Relaxed structures: HfSSe

In HfSSe, every Hf atom was replaced by Ti or Zr. Each began in the structure of HfSSe, and the atoms and the lattice relaxed within its symmetry.

TiSSe (P-3m1), held on the lattice of HfSSe, relaxed in PBE+D3(BJ) (VASP):
{"group": "P-3m1", "cell": {"a": 3.655, "c": 11.847}, "sites": [["S", "2d", "1/3", "2/3", 0.889], ["Se", "2d", "1/3", "2/3", 0.3737], ["Ti", "1a", 0, 0, 0], ["Ti", "1b", 0, 0, 0.5]]}
